Relaxed structures: Cs4RbCuO2Se

In Cs4RbCuO2Se, every Se atom was replaced by S or Te. Each began in the structure of Cs4RbCuO2Se, and the atoms and the lattice relaxed within its symmetry.

Cs4RbCuO2Se (P4/mmm), relaxed in mBEEF (VASP):
{"group": "P4/mmm", "cell": {"a": 5.973, "c": 9.207}, "sites": [["Cs", "4i", 0, 0.5, 0.2609], ["Cu", "1b", 0, 0, 0.5], ["O", "2g", 0, 0, 0.3035], ["Rb", "1a", 0, 0, 0], ["Se", "1c", 0.5, 0.5, 0]]}

Cs4RbCuO2S (P4/mmm), unstable to distortion according to a learned potential, relaxed in PBEsol (our DFT code):
{"group": "P4/mmm", "cell": {"a": 5.771, "c": 8.958}, "sites": [["Cs", "4i", 0, 0.5, 0.2536], ["Cu", "1b", 0, 0, 0.5], ["O", "2g", 0, 0, 0.3011], ["Rb", "1a", 0, 0, 0], ["S", "1c", 0.5, 0.5, 0]]}

Cs4RbCuO2S (P4/mmm), unstable to distortion according to a learned potential, relaxed in mBEEF (VASP):
{"group": "P4/mmm", "cell": {"a": 5.926, "c": 9.147}, "sites": [["Cs", "4i", 0, 0.5, 0.2547], ["Cu", "1b", 0, 0, 0.5], ["O", "2g", 0, 0, 0.3024], ["Rb", "1a", 0, 0, 0], ["S", "1c", 0.5, 0.5, 0]]}

Cs4RbCuO2Te (P4/mmm), relaxed in PBEsol (our DFT code):
{"group": "P4/mmm", "cell": {"a": 5.898, "c": 9.143}, "sites": [["Cs", "4i", 0, 0.5, 0.2721], ["Cu", "1b", 0, 0, 0.5], ["O", "2g", 0, 0, 0.3046], ["Rb", "1a", 0, 0, 0], ["Te", "1c", 0.5, 0.5, 0]]}

Cs4RbCuO2Te (P4/mmm), relaxed in mBEEF (VASP):
{"group": "P4/mmm", "cell": {"a": 6.056, "c": 9.373}, "sites": [["Cs", "4i", 0, 0.5, 0.2719], ["Cu", "1b", 0, 0, 0.5], ["O", "2g", 0, 0, 0.3067], ["Rb", "1a", 0, 0, 0], ["Te", "1c", 0.5, 0.5, 0]]}

Cs4RbCuO2Te (P4/mmm), held on the lattice of Cs4RbCuO2Se, relaxed in r2SCAN (our DFT code):
{"group": "P4/mmm", "cell": {"a": 5.898, "c": 9.1}, "sites": [["Cs", "4i", 0, 0.5, 0.2741], ["Cu", "1b", 0, 0, 0.5], ["O", "2g", 0, 0, 0.3041], ["Rb", "1a", 0, 0, 0], ["Te", "1c", 0.5, 0.5, 0]]}

Cs4RbCuO2Te (P4/mmm), held on the lattice of Cs4RbCuO2Se, relaxed in PBEsol (our DFT code):
{"group": "P4/mmm", "cell": {"a": 5.819, "c": 9.013}, "sites": [["Cs", "4i", 0, 0.5, 0.2727], ["Cu", "1b", 0, 0, 0.5], ["O", "2g", 0, 0, 0.3026], ["Rb", "1a", 0, 0, 0], ["Te", "1c", 0.5, 0.5, 0]]}

Cs4RbCuO2Te (P4/mmm), held on the lattice of Cs4RbCuO2Se, relaxed in mBEEF (VASP):
{"group": "P4/mmm", "cell": {"a": 5.973, "c": 9.206}, "sites": [["Cs", "4i", 0, 0.5, 0.2726], ["Cu", "1b", 0, 0, 0.5], ["O", "2g", 0, 0, 0.3041], ["Rb", "1a", 0, 0, 0], ["Te", "1c", 0.5, 0.5, 0]]}
